Relaxed structures: Fe3Co2PtNi6

In Fe3Co2PtNi6, every Pt atom was replaced by Mn or Pd. Each began in the structure of Fe3Co2PtNi6, and the atoms and the lattice relaxed within its symmetry.

Fe3Co2PtNi6 (Pm), spin-polarized, relaxed in PBEsol (VASP):
{"group": "Pm", "cell": {"a": 5.029, "b": 3.483, "c": 7.948, "beta": 108.02}, "sites": [["Co", "1a", 0.0003, 0, 0.9983], ["Co", "1a", 0.3327, 0, 0.6671], ["Fe", "1b", 0.1648, 0.5, 0.8347], ["Fe", "1b", 0.6602, 0.5, 0.8282], ["Fe", "1b", 0.8424, 0.5, 0.1598], ["Ni", "1a", 0.1698, 0, 0.3335], ["Ni", "1a", 0.4947, 0, 0.9955], ["Ni", "1a", 0.8341, 0, 0.6719], ["Ni", "1b", 0.0136, 0.5, 0.5075], ["Ni", "1b", 0.3231, 0.5, 0.1601], ["Ni", "1b", 0.4957, 0.5, 0.5097], ["Pt", "1a", 0.6687, 0, 0.3335]]}
